Relaxed structures: Al2SiS

In Al2SiS, one Al atom in 32 was replaced by Ni, Zn or Sn. All runs used one cell of 64 atoms, in which the atoms and the lattice relaxed.

Al2SiS (I-42d), relaxed in r2SCAN0 (VASP):
{"group": "I-42d", "cell": {"a": 5.51, "c": 11.208}, "sites": [["Al", "8d", 0.2475, 0.75, 0.125], ["S", "4b", 0, 0, 0.5], ["Si", "4a", 0, 0, 0]]}

Ni substituting for Al in Al2SiS (I-42d), 1 in 32, spin-polarized, relaxed in r2SCAN (our DFT code):
64
Lattice="11.0362 0 -0.0953 0 11.0841 0 -0.0967 0 11.2037" pbc="T T T"
S 8.288 8.319 -0.064
Si 0.036 0.031 0.027
S 8.375 2.74 0.059
Si 0.016 5.505 0.058
Al 4.166 1.388 1.342
Al 4.192 6.943 1.305
Al 9.688 6.933 1.337
Al 6.916 9.729 1.346
Al 1.43 4.139 1.45
Al 6.913 4.142 1.355
Al 1.415 9.699 1.374
Al 9.887 1.371 1.531
S 2.795 0.023 2.71
S 2.767 5.641 2.745
Si 5.536 8.322 2.73
S 8.296 0.039 2.771
Si 5.481 2.806 2.752
S 8.317 5.518 2.75
Si -0.019 8.378 2.799
Si 0.361 2.754 3.129
Al 6.861 1.434 4.142
Al 4.01 4.129 4.114
Al 6.861 6.899 4.142
Al 4.099 9.689 4.109
Ni 1.343 0.969 4.189
Al 9.713 4.129 4.17
Al 1.343 6.991 4.189
Al 9.623 9.689 4.175
Si 2.326 2.754 5.25
S 5.426 0.039 5.513
Si 8.242 2.806 5.532
S 5.406 5.518 5.533
S 10.955 5.641 5.539
S 10.928 0.023 5.573
Si 8.186 8.322 5.553
Si 2.706 8.378 5.58
Al 3.836 1.371 6.753
Al 9.557 1.388 6.942
Al 1.256 4.139 6.929
Al 6.809 4.142 6.928
Al 4.035 6.933 6.947
Al 6.807 9.729 6.937
Al 9.53 6.943 6.979
Al 1.272 9.699 7.005
S 5.348 2.74 8.225
Si 8.183 0.019 8.341
S 10.94 2.791 8.329
Si 2.671 5.505 8.321
S 5.435 8.319 8.348
Si 2.651 0.031 8.352
Si 8.176 5.511 8.355
S 10.945 8.309 8.368
Al 6.813 1.386 9.744
Al 4.073 4.149 9.708
Al 6.813 6.913 9.744
Al 4.065 9.746 9.73
Al 1.295 1.394 9.791
Al 9.553 4.149 9.78
Al 1.295 6.844 9.791
Al 9.561 9.746 9.757
Si 5.443 0.019 11.146
Si 5.45 5.511 11.133
S 2.681 8.309 11.119
S 2.686 2.791 11.158

Ni substituting for Al in Al2SiS (I-42d), 1 in 32, spin-polarized, relaxed in PBEsol (our DFT code):
64
Lattice="10.9919 0 -0.099 0 11.0531 0 -0.1004 0 11.1674" pbc="T T T"
S 8.252 8.298 -0.064
Si 0.041 0.033 0.031
S 8.36 2.712 0.086
Si 0.014 5.482 0.074
Al 4.14 1.397 1.335
Al 4.175 6.92 1.287
Al 9.642 6.92 1.337
Al 6.903 9.713 1.344
Al 6.905 4.125 1.352
Al 1.434 9.677 1.369
Al 1.438 4.113 1.457
Al 9.889 1.364 1.567
S 2.767 0.058 2.714
Si 5.453 2.811 2.748
S 8.293 5.501 2.743
S 2.755 5.635 2.733
Si 5.512 8.303 2.716
S 8.27 0.046 2.767
Si -0.013 8.368 2.79
Si 0.43 2.718 3.17
Al 6.832 1.426 4.126
Al 3.963 4.113 4.109
Al 9.702 4.113 4.143
Al 6.832 6.865 4.126
Al 4.066 9.683 4.085
Ni 1.336 0.885 4.175
Al 1.336 6.963 4.175
Al 9.598 9.683 4.167
Si 2.242 2.718 5.181
S 5.395 0.046 5.485
S 10.897 0.058 5.538
Si 8.212 2.811 5.504
S 5.372 5.501 5.509
S 10.909 5.635 5.518
Si 8.152 8.303 5.535
Si 2.685 8.368 5.561
Al 3.775 1.364 6.685
Al 9.525 1.397 6.916
Al 1.235 4.113 6.894
Al 6.759 4.125 6.9
Al 4.023 6.92 6.915
Al 6.761 9.713 6.908
Al 9.489 6.92 6.965
Al 1.239 9.677 6.982
S 5.305 2.712 8.166
Si 2.631 0.033 8.32
Si 8.147 0.026 8.31
S 10.888 2.792 8.31
Si 2.659 5.482 8.277
Si 8.132 5.482 8.33
S 5.413 8.298 8.316
S 10.893 8.282 8.352
Al 6.782 1.407 9.71
Al 4.064 4.121 9.654
Al 6.782 6.905 9.71
Al 4.047 9.716 9.692
Al 9.517 9.716 9.727
Al 1.286 1.401 9.759
Al 9.5 4.121 9.765
Al 1.286 6.814 9.759
Si 5.417 0.026 11.11
S 2.676 2.792 11.109
Si 5.432 5.482 11.089
S 2.671 8.282 11.068

Ni substituting for Al in Al2SiS (I-42d), 1 in 32, spin-polarized, relaxed in r2SCAN+rVV10 (our DFT code):
64
Lattice="11.0095 0 -0.0975 0 11.0567 0 -0.0989 0 11.1802" pbc="T T T"
S 8.268 8.299 -0.066
Si 0.037 0.033 0.027
S 8.359 2.729 0.065
Si 0.016 5.49 0.062
Al 4.155 1.389 1.336
Al 4.181 6.925 1.299
Al 9.662 6.918 1.334
Al 6.904 9.708 1.342
Al 1.431 4.126 1.449
Al 6.902 4.131 1.353
Al 1.417 9.675 1.368
Al 9.872 1.367 1.536
S 2.791 0.025 2.701
Si 5.466 2.802 2.747
S 8.3 5.504 2.743
S 2.76 5.631 2.739
Si 5.526 8.301 2.721
S 8.277 0.041 2.765
Si -0.018 8.363 2.794
Si 0.375 2.741 3.135
Al 6.844 1.428 4.132
Al 3.993 4.12 4.107
Al 6.844 6.875 4.132
Al 4.09 9.667 4.096
Ni 1.339 0.94 4.18
Al 9.695 4.12 4.157
Al 1.339 6.972 4.18
Al 9.598 9.667 4.167
Si 2.303 2.741 5.226
S 5.411 0.041 5.498
Si 8.222 2.802 5.516
S 5.387 5.504 5.52
S 10.928 5.631 5.525
Si 8.162 8.301 5.542
S 10.897 0.025 5.563
Si 2.696 8.363 5.567
Al 3.816 1.367 6.727
Al 9.533 1.389 6.927
Al 1.248 4.126 6.911
Al 6.786 4.131 6.911
Al 4.025 6.918 6.93
Al 6.783 9.708 6.921
Al 9.506 6.925 6.965
Al 1.261 9.675 6.993
S 5.328 2.729 8.198
Si 2.641 0.033 8.333
Si 8.16 0.022 8.322
S 10.911 2.787 8.311
Si 2.662 5.49 8.299
Si 8.152 5.494 8.337
S 5.42 8.299 8.329
S 10.916 8.287 8.352
Al 6.794 1.391 9.722
Al 4.063 4.135 9.682
Al 6.794 6.9 9.722
Al 4.054 9.721 9.708
Al 9.535 9.721 9.736
Al 1.29 1.395 9.77
Al 9.526 4.135 9.761
Al 1.29 6.825 9.77
Si 5.429 0.022 11.121
S 2.678 2.787 11.132
Si 5.437 5.494 11.107
S 2.673 8.287 11.092

Ni substituting for Al in Al2SiS (I-42d), 1 in 32, spin-polarized, relaxed in HSE06 (VASP):
64
Lattice="11.0116 0 -0.1117 0 11.0908 0 -0.1134 0 11.1774" pbc="T T T"
S 8.272 8.325 -0.079
Si 0.045 0.039 0.033
S 8.375 2.734 0.066
Si 0.02 5.508 0.061
Al 4.158 1.39 1.323
Al 6.909 4.137 1.342
Al 9.667 6.936 1.319
Al 4.194 6.951 1.283
Al 6.911 9.737 1.333
Al 1.422 9.692 1.356
Al 1.44 4.156 1.45
Al 9.906 1.364 1.558
Si 5.46 2.812 2.736
S 8.305 5.516 2.733
S 2.764 5.669 2.728
Si 5.541 8.319 2.711
S 2.818 11.075 2.667
S 8.281 0.046 2.76
Si -0.027 8.395 2.791
Si 0.4 2.793 3.163
Al 6.84 1.439 4.122
Al 3.984 4.147 4.083
Al 6.84 6.88 4.122
Al 4.105 9.677 4.084
Ni 1.334 0.907 4.178
Al 9.695 4.147 4.16
Al 1.334 7.008 4.178
Al 9.575 9.677 4.16
Si 2.268 2.793 5.192
S 5.399 0.046 5.483
Si 8.219 2.812 5.507
S 5.375 5.516 5.51
S 10.916 5.669 5.515
Si 8.138 8.319 5.533
Si 2.695 8.395 5.564
S 10.862 11.075 5.577
Al 3.774 1.364 6.685
Al 9.521 1.39 6.921
Al 6.771 4.137 6.902
Al 1.228 4.156 6.905
Al 4.013 6.936 6.924
Al 6.768 9.737 6.91
Al 9.486 6.951 6.96
Al 1.246 9.692 7
S 5.305 2.734 8.178
Si 2.623 0.039 8.322
Si 8.144 0.023 8.311
S 10.902 2.799 8.294
Si 2.648 5.508 8.294
Si 8.137 5.505 8.326
S 5.407 8.325 8.323
S 10.901 8.314 8.345
Al 6.783 1.394 9.71
Al 4.054 4.147 9.668
Al 6.783 6.918 9.71
Al 4.045 9.76 9.692
Al 9.521 9.76 9.729
Al 1.277 1.405 9.766
Al 9.512 4.147 9.753
Al 1.277 6.845 9.766
Si 5.422 0.023 11.11
S 2.664 2.799 11.127
Si 5.429 5.505 11.095
S 2.665 8.314 11.076

Ni substituting for Al in Al2SiS (I-42d), 1 in 32, spin-polarized, relaxed in r2SCAN0 (VASP):
64
Lattice="10.9587 0 -0.109 0 11.0447 0 -0.1105 0 11.1357" pbc="T T T"
S 8.233 8.29 -0.08
Si 0.042 0.04 0.035
S 8.331 2.726 0.065
Si 0.02 5.486 0.057
Al 4.135 1.38 1.322
Al 6.87 4.119 1.34
Al 4.172 6.922 1.281
Al 9.618 6.905 1.315
Al 6.88 9.697 1.327
Al 1.434 4.141 1.439
Al 1.411 9.648 1.351
Al 9.847 1.365 1.547
Si 5.431 2.798 2.73
S 8.262 5.493 2.723
S 2.751 5.644 2.719
Si 5.519 8.283 2.699
Si 10.93 8.355 2.672
S 2.806 11.017 2.656
S 8.241 0.046 2.75
Si 0.388 2.789 3.141
Al 6.808 1.43 4.108
Al 3.971 4.135 4.073
Al 9.644 4.135 4.143
Al 6.808 6.852 4.108
Al 4.089 9.632 4.07
Al 9.526 9.632 4.146
Ni 1.328 0.93 4.162
Al 1.328 6.975 4.162
Si 2.269 2.789 5.183
S 5.375 0.046 5.465
Si 8.184 2.798 5.486
S 5.354 5.493 5.492
S 10.865 5.644 5.497
Si 8.097 8.283 5.517
Si 2.686 8.355 5.543
S 10.809 11.017 5.559
Al 3.768 1.365 6.669
Al 9.48 1.38 6.893
Al 1.223 4.141 6.886
Al 6.745 4.119 6.875
Al 3.997 6.905 6.901
Al 9.444 6.922 6.935
Al 6.735 9.697 6.889
Al 1.245 9.648 6.974
S 5.285 2.726 8.151
Si 2.614 0.04 8.289
Si 8.107 0.024 8.282
S 10.851 2.785 8.265
Si 2.637 5.486 8.267
Si 8.101 5.483 8.296
S 5.382 8.29 8.295
S 10.852 8.279 8.315
Al 4.034 4.128 9.637
Al 1.273 1.397 9.73
Al 6.753 1.39 9.676
Al 9.471 4.128 9.715
Al 1.273 6.819 9.73
Al 6.753 6.89 9.676
Al 4.026 9.719 9.658
Al 9.479 9.719 9.693
S 2.653 8.279 11.036
Si 5.398 0.024 11.069
S 2.654 2.785 11.087
Si 5.404 5.483 11.055

Zn substituting for Al in Al2SiS (I-42d), 1 in 32, spin-polarized, relaxed in r2SCAN (our DFT code):
64
Lattice="11.0809 0 -0.0411 0 11.1178 0 -0.0416 0 11.2358" pbc="T T T"
Si 0.019 0.006 0.018
S 8.345 2.765 0.016
Si 0 5.548 0.006
S 8.317 8.338 -0.031
Al 4.168 1.36 1.394
Al 9.785 1.376 1.449
Al 1.423 4.191 1.393
Al 6.909 4.155 1.382
Al 9.716 6.944 1.373
Al 4.193 6.96 1.359
Al 1.392 9.717 1.403
Al 6.926 9.739 1.379
S 8.322 0.011 2.802
Si 5.517 2.782 2.785
S 2.783 5.603 2.78
S 8.308 5.554 2.782
Si 5.557 8.338 2.775
Si 11.066 8.352 2.768
S 2.796 11.079 2.758
Si 0.091 2.856 2.874
Zn 1.37 1.31 4.208
Al 6.91 1.419 4.188
Al 4.134 4.174 4.176
Al 9.686 4.174 4.2
Al 1.37 6.981 4.208
Al 6.91 6.951 4.188
Al 4.137 9.695 4.163
Al 9.683 9.695 4.213
Si 2.648 2.856 5.542
S 5.497 0.011 5.574
Si 8.302 2.782 5.591
S 5.512 5.554 5.593
S 11.037 5.603 5.595
Si 8.263 8.338 5.6
Si 2.754 8.352 5.608
S 11.024 11.079 5.618
Al 4.035 1.376 6.926
Al 9.652 1.36 6.982
Al 1.316 4.191 7.024
Al 6.91 4.155 6.993
Al 4.104 6.944 7.002
Al 9.627 6.96 7.016
Al 1.347 9.717 7.014
Al 6.894 9.739 6.996
Si 2.72 0.006 8.399
Si 8.266 0.008 8.401
S 5.475 2.765 8.359
S 11.035 2.776 8.393
Si 2.739 5.548 8.411
Si 8.269 5.545 8.407
S 5.503 8.338 8.406
S 11.042 8.337 8.412
Al 1.349 1.375 9.826
Al 6.889 1.379 9.806
Al 4.129 4.167 9.798
Al 9.65 4.167 9.813
Al 1.349 6.915 9.826
Al 6.889 6.93 9.806
Al 4.125 9.761 9.801
Al 9.653 9.761 9.811
Si 5.512 0.008 11.211
S 2.743 2.776 11.218
Si 5.51 5.545 11.204
S 2.736 8.337 11.199

Zn substituting for Al in Al2SiS (I-42d), 1 in 32, spin-polarized, relaxed in PBEsol (our DFT code):
64
Lattice="11.0544 0 -0.0428 0 11.0973 0 -0.0434 0 11.2002" pbc="T T T"
Si 0.019 0.011 0.023
S 8.331 2.756 0.024
Si 11.053 5.533 -0.035
S 8.299 8.324 -0.033
Al 4.178 6.951 1.35
Al 4.148 1.359 1.39
Al 6.904 4.145 1.378
Al 1.429 4.181 1.39
Al 9.685 6.929 1.368
Al 1.397 9.695 1.395
Al 6.926 9.728 1.374
Al 9.772 1.388 1.461
S 8.307 0.016 2.795
Si 5.502 2.779 2.777
S 8.291 5.541 2.773
S 2.778 5.601 2.768
Si 5.551 8.325 2.761
Si 11.038 8.338 2.757
S 2.784 11.06 2.755
Si 0.125 2.844 2.894
Al 4.13 9.682 4.149
Zn 1.366 1.259 4.195
Al 6.893 1.409 4.173
Al 4.114 4.171 4.163
Al 9.671 4.171 4.184
Al 6.893 6.924 4.173
Al 1.366 6.958 4.195
Al 9.655 9.682 4.198
Si 2.606 2.844 5.496
S 5.478 0.016 5.552
Si 8.284 2.779 5.57
S 5.494 5.541 5.574
S 11.008 5.601 5.579
Si 2.747 8.338 5.59
Si 8.234 8.325 5.586
S 11.002 11.06 5.591
Al 4.013 1.388 6.886
Al 9.637 1.359 6.957
Al 6.882 4.145 6.969
Al 1.302 4.181 6.999
Al 4.101 6.929 6.979
Al 9.607 6.951 6.997
Al 1.334 9.695 6.995
Al 6.859 9.728 6.973
S 5.455 2.756 8.323
Si 2.712 0.011 8.366
Si 8.243 0.011 8.372
S 11.005 2.77 8.367
Si 2.733 5.533 8.382
Si 8.245 5.533 8.38
S 5.487 8.324 8.379
S 11.014 8.324 8.39
Al 1.344 1.38 9.795
Al 6.871 1.393 9.773
Al 4.121 4.147 9.764
Al 9.621 4.147 9.783
Al 1.344 6.904 9.795
Al 6.871 6.928 9.773
Al 4.115 9.741 9.766
Al 9.627 9.741 9.78
Si 5.499 0.011 11.175
S 2.737 2.77 11.18
Si 5.498 5.533 11.167
S 2.728 8.324 11.157

Zn substituting for Al in Al2SiS (I-42d), 1 in 32, spin-polarized, relaxed in r2SCAN+rVV10 (our DFT code):
64
Lattice="11.0541 0 -0.0421 0 11.0938 0 -0.0426 0 11.2112" pbc="T T T"
Si 0.019 0.008 0.019
S 8.326 2.758 0.019
Si 0 5.535 0.007
S 8.297 8.32 -0.032
Al 4.154 1.358 1.39
Al 6.896 4.145 1.379
Al 1.423 4.182 1.39
Al 4.181 6.946 1.355
Al 9.689 6.929 1.369
Al 1.392 9.695 1.398
Al 6.914 9.72 1.375
Al 9.764 1.376 1.451
S 8.303 0.013 2.796
Si 5.503 2.776 2.779
S 8.289 5.541 2.775
S 2.777 5.594 2.773
Si 5.546 8.321 2.767
Si 11.038 8.335 2.76
S 2.788 11.055 2.752
Si 0.1 2.849 2.876
Zn 1.366 1.29 4.199
Al 6.893 1.413 4.178
Al 4.121 4.168 4.166
Al 9.665 4.168 4.19
Al 6.893 6.93 4.178
Al 1.366 6.963 4.199
Al 4.128 9.676 4.153
Al 9.658 9.676 4.202
Si 2.631 2.849 5.521
S 5.482 0.013 5.56
Si 8.283 2.776 5.577
S 5.497 5.541 5.58
S 11.009 5.594 5.583
Si 2.747 8.335 5.596
Si 8.24 8.321 5.588
S 10.998 11.055 5.603
Al 4.021 1.376 6.905
Al 9.632 1.358 6.965
Al 6.889 4.145 6.977
Al 1.308 4.182 7.008
Al 4.097 6.929 6.986
Al 9.604 6.946 7.001
Al 1.34 9.695 7
Al 6.871 9.72 6.981
S 5.459 2.758 8.337
Si 2.712 0.008 8.379
Si 8.245 0.009 8.381
S 11.007 2.77 8.374
Si 2.732 5.535 8.391
Si 8.247 5.532 8.388
S 5.489 8.32 8.388
S 11.014 8.32 8.394
Al 1.344 1.375 9.805
Al 6.871 1.381 9.784
Al 4.119 4.154 9.775
Al 9.624 4.154 9.792
Al 1.344 6.901 9.805
Al 6.871 6.918 9.784
Al 4.115 9.738 9.778
Al 9.628 9.738 9.789
Si 5.498 0.009 11.186
S 2.736 2.77 11.193
Si 5.496 5.532 11.179
S 2.729 8.32 11.173

Zn substituting for Al in Al2SiS (I-42d), 1 in 32, spin-polarized, relaxed in HSE06 (VASP):
64
Lattice="11.0652 0 -0.045 0 11.1081 0 -0.0456 0 11.2207" pbc="T T T"
Si 0.02 0.007 0.019
S 8.335 2.762 0.014
Si 0.001 5.545 0.005
S 8.305 8.33 -0.034
Al 4.164 1.359 1.385
Al 9.775 1.377 1.449
Al 1.426 4.192 1.387
Al 6.904 4.15 1.377
Al 9.701 6.937 1.368
Al 4.187 6.955 1.353
Al 1.394 9.704 1.395
Al 6.921 9.731 1.375
S 2.802 11.059 2.742
S 8.311 0.013 2.796
Si 5.509 2.779 2.777
S 8.296 5.549 2.777
S 2.779 5.602 2.774
Si 5.553 8.329 2.768
Si 11.049 8.347 2.76
Si 0.09 2.868 2.872
Zn 1.366 1.282 4.202
Al 6.899 1.417 4.18
Al 4.128 4.177 4.163
Al 9.669 4.177 4.197
Al 6.899 6.939 4.18
Al 1.366 6.975 4.202
Al 4.135 9.683 4.155
Al 9.662 9.683 4.204
Si 2.642 2.868 5.532
S 5.486 0.013 5.563
Si 8.288 2.779 5.582
S 5.501 5.549 5.583
S 11.018 5.602 5.586
Si 2.748 8.347 5.6
Si 8.244 8.329 5.591
S 10.995 11.059 5.618
Al 4.022 1.377 6.91
Al 9.633 1.359 6.974
Al 1.307 4.192 7.017
Al 6.894 4.15 6.982
Al 4.097 6.937 6.991
Al 9.611 6.955 7.006
Al 1.338 9.704 7.009
Al 6.877 9.731 6.984
S 5.462 2.762 8.345
Si 2.712 0.007 8.385
Si 8.248 0.007 8.388
S 11.016 2.775 8.378
Si 2.731 5.545 8.399
Si 8.253 5.54 8.393
S 5.492 8.33 8.393
S 11.022 8.331 8.399
Al 1.343 1.376 9.812
Al 6.876 1.382 9.79
Al 4.12 4.162 9.782
Al 9.632 4.162 9.798
Al 1.343 6.912 9.812
Al 6.876 6.926 9.79
Al 4.117 9.751 9.783
Al 9.634 9.751 9.797
Si 5.504 0.007 11.192
S 2.735 2.775 11.202
Si 5.499 5.54 11.187
S 2.729 8.331 11.181

Zn substituting for Al in Al2SiS (I-42d), 1 in 32, spin-polarized, relaxed in r2SCAN0 (VASP):
64
Lattice="11.0064 0 -0.0452 0 11.0577 0 -0.0457 0 11.1751" pbc="T T T"
Si 0.02 0.01 0.019
S 8.293 2.749 0.016
Si 0.001 5.52 0.005
S 8.262 8.293 -0.035
Al 4.163 6.924 1.347
Al 4.138 1.353 1.381
Al 9.725 1.371 1.447
Al 6.869 4.131 1.372
Al 1.417 4.172 1.382
Al 9.647 6.905 1.362
Al 1.385 9.66 1.39
Al 6.886 9.687 1.368
Si 10.989 8.308 2.748
S 2.784 11.009 2.734
S 8.267 0.013 2.785
Si 5.48 2.767 2.766
S 8.254 5.521 2.766
S 2.763 5.579 2.762
Si 5.525 8.29 2.755
Si 0.098 2.851 2.87
Al 4.104 4.158 4.144
Al 4.114 9.639 4.138
Zn 1.359 1.267 4.185
Al 6.862 1.409 4.162
Al 9.62 4.158 4.181
Al 1.359 6.943 4.185
Al 6.862 6.905 4.162
Al 9.61 9.639 4.187
S 5.456 0.013 5.54
Si 2.62 2.851 5.5
Si 8.244 2.767 5.559
S 5.47 5.521 5.559
S 10.96 5.579 5.563
Si 2.735 8.308 5.577
Si 8.199 8.29 5.57
S 10.94 11.009 5.59
Al 3.999 1.371 6.878
Al 9.586 1.353 6.943
Al 6.855 4.131 6.953
Al 1.3 4.172 6.988
Al 4.077 6.905 6.963
Al 9.561 6.924 6.978
Al 1.332 9.66 6.981
Al 6.838 9.687 6.957
S 5.431 2.749 8.308
S 10.958 2.763 8.343
Si 2.697 0.01 8.351
Si 8.205 0.008 8.353
Si 2.716 5.52 8.365
Si 8.208 5.514 8.359
S 5.462 8.293 8.36
S 10.964 8.294 8.365
Al 6.839 1.377 9.75
Al 4.097 4.142 9.742
Al 6.839 6.896 9.75
Al 4.094 9.707 9.743
Al 1.336 1.373 9.773
Al 9.581 4.142 9.758
Al 1.336 6.881 9.773
Al 9.584 9.707 9.757
Si 5.473 0.008 11.147
Si 5.47 5.514 11.141
S 2.714 8.294 11.135
S 2.72 2.763 11.157

Sn substituting for Al in Al2SiS (I-42d), 1 in 32, relaxed in r2SCAN (our DFT code):
64
Lattice="11.1705 0 -0.0679 0 11.05 0 -0.0689 0 11.3131" pbc="T T T"
Si 0.013 0.008 0.007
S 8.378 2.768 -0.039
Si 0.006 5.531 0.016
S 8.391 8.28 -0.034
Al 4.308 1.395 1.285
Al 9.786 1.372 1.355
Al 1.413 4.155 1.396
Al 6.969 4.156 1.379
Al 4.218 6.91 1.364
Al 9.821 6.926 1.379
Al 1.419 9.663 1.379
Al 6.976 9.659 1.38
S 3.023 10.96 2.556
Si 11.126 2.843 2.728
S 8.372 0.01 2.79
Si 5.58 2.778 2.784
S 8.389 5.527 2.776
S 2.785 5.551 2.797
Si 5.607 8.26 2.788
Si 0 8.351 2.849
Sn 1.37 1.229 4.234
Al 6.956 1.406 4.2
Al 4.163 4.139 4.181
Al 9.749 4.139 4.219
Al 1.37 6.943 4.234
Al 6.956 6.875 4.2
Al 4.198 9.628 4.17
Al 9.714 9.628 4.23
S 5.539 0.01 5.61
Si 8.331 2.778 5.616
S 5.522 5.527 5.624
S 11.127 5.551 5.603
Si 8.305 8.26 5.612
Si 2.741 8.351 5.619
Si 2.785 2.843 5.672
S 10.888 10.96 5.844
Al 4.125 1.372 7.045
Al 6.942 4.156 7.021
Al 4.091 6.926 7.021
Al 9.693 6.91 7.036
Al 6.936 9.659 7.02
Al 9.604 1.395 7.114
Al 1.328 4.155 7.071
Al 1.322 9.663 7.088
S 5.534 2.768 8.439
S 11.101 2.773 8.432
Si 8.316 5.526 8.446
S 5.52 8.28 8.434
S 11.114 8.274 8.444
Si 2.728 0.008 8.461
Si 2.735 5.531 8.452
Si 8.267 11.025 8.484
Al 1.336 1.363 9.89
Al 6.921 1.384 9.856
Al 4.134 4.167 9.854
Al 9.709 4.167 9.859
Al 1.336 6.863 9.89
Al 6.921 6.893 9.856
Al 4.132 9.684 9.851
Al 9.711 9.684 9.862
Si 5.575 11.025 11.229
S 2.741 2.773 11.281
Si 5.527 5.526 11.267
S 2.729 8.274 11.269

Sn substituting for Al in Al2SiS (I-42d), 1 in 32, relaxed in PBEsol (our DFT code):
64
Lattice="11.1032 0 -0.0206 0 11.0761 0 -0.0209 0 11.252" pbc="T T T"
S 8.319 2.763 -0.011
Si 11.1 5.538 -0.02
S 8.334 8.293 -0.01
Al 9.691 1.335 1.354
Al 4.217 1.363 1.359
Al 1.448 4.19 1.356
Al 6.921 4.15 1.397
Al 4.187 6.924 1.382
Al 9.732 6.922 1.398
Al 1.393 9.667 1.391
Al 6.937 9.679 1.39
Si 10.986 2.909 2.655
S 2.856 11.025 2.717
Si 5.545 2.758 2.798
S 2.78 5.55 2.808
S 8.313 5.546 2.795
Si -0.003 8.319 2.817
Si 5.559 8.298 2.794
S 8.324 11.072 2.805
Al 6.932 1.392 4.207
Sn 1.38 1.561 4.217
Al 4.197 4.183 4.183
Al 9.667 4.183 4.23
Al 1.38 6.943 4.217
Al 6.932 6.931 4.207
Al 4.171 9.659 4.199
Al 9.692 9.659 4.214
Si 8.319 2.758 5.616
S 5.55 5.546 5.618
S 11.083 5.55 5.606
Si 2.764 8.319 5.617
Si 8.304 8.298 5.619
S 5.54 11.072 5.608
S 11.007 11.025 5.696
Si 2.877 2.909 5.758
Al 6.943 4.15 7.016
Al 4.132 6.922 7.015
Al 9.676 6.924 7.031
Al 1.367 9.667 7.043
Al 6.926 9.679 7.023
Al 4.172 1.335 7.059
Al 9.647 1.363 7.055
Al 1.312 4.19 7.077
S 5.544 2.763 8.424
S 11.071 2.757 8.427
Si 2.764 5.538 8.433
Si 8.31 5.529 8.432
S 5.529 8.293 8.424
S 11.083 8.295 8.428
Si 2.744 11.061 8.437
Si 8.287 11.052 8.448
Al 1.37 1.369 9.843
Al 6.921 1.374 9.833
Al 4.152 4.155 9.825
Al 9.691 4.155 9.84
Al 1.37 6.903 9.843
Al 6.921 6.906 9.833
Al 4.146 9.689 9.829
Al 9.696 9.689 9.836
S 2.771 2.757 11.238
Si 5.532 5.529 11.233
S 2.759 8.295 11.237
Si -0.005 11.061 11.249
Si 5.555 11.052 11.217

Sn substituting for Al in Al2SiS (I-42d), 1 in 32, relaxed in r2SCAN+rVV10 (our DFT code):
64
Lattice="11.1478 0 -0.0691 0 11.0188 0 -0.0701 0 11.2895" pbc="T T T"
Si 0.013 0.009 0.006
S 8.361 2.761 -0.039
Si 0.006 5.514 0.019
S 8.375 8.257 -0.034
Al 4.301 1.396 1.278
Al 9.764 1.368 1.352
Al 1.414 4.141 1.395
Al 6.959 4.146 1.375
Al 4.207 6.891 1.36
Al 9.8 6.908 1.377
Al 1.419 9.637 1.377
Al 6.966 9.631 1.377
S 3.019 10.934 2.548
Si 11.107 2.83 2.725
S 8.356 0.01 2.784
Si 5.57 2.773 2.778
S 2.779 5.537 2.791
S 8.375 5.511 2.769
Si 5.596 8.235 2.782
Si 0.001 8.331 2.845
Sn 1.367 1.211 4.225
Al 6.941 1.398 4.19
Al 4.151 4.129 4.171
Al 9.731 4.129 4.21
Al 6.941 6.849 4.19
Al 1.367 6.919 4.225
Al 4.189 9.605 4.159
Al 9.693 9.605 4.221
S 5.527 0.01 5.597
Si 8.312 2.773 5.603
S 5.507 5.511 5.612
S 11.103 5.537 5.59
Si 8.286 8.235 5.598
Si 2.733 8.331 5.605
Si 2.775 2.83 5.656
S 10.863 10.934 5.833
Al 4.119 1.368 7.029
Al 6.923 4.146 7.006
Al 4.082 6.908 7.004
Al 9.675 6.891 7.021
Al 6.916 9.631 7.003
Al 9.582 1.396 7.103
Al 1.32 4.141 7.055
Al 1.315 9.637 7.073
Si 2.721 0.009 8.443
S 5.521 2.761 8.419
S 11.077 2.767 8.414
Si 2.728 5.514 8.431
Si 8.298 5.511 8.428
S 5.507 8.257 8.415
S 11.09 8.25 8.425
Si 8.248 10.992 8.467
Al 6.906 1.384 9.835
Al 4.124 4.153 9.831
Al 9.688 4.153 9.839
Al 6.906 6.878 9.835
Al 4.121 9.652 9.83
Al 9.691 9.652 9.84
Al 1.332 1.363 9.87
Al 1.332 6.844 9.87
Si 5.514 5.511 11.242
S 2.722 8.25 11.245
Si 5.564 10.992 11.203
S 2.735 2.767 11.256
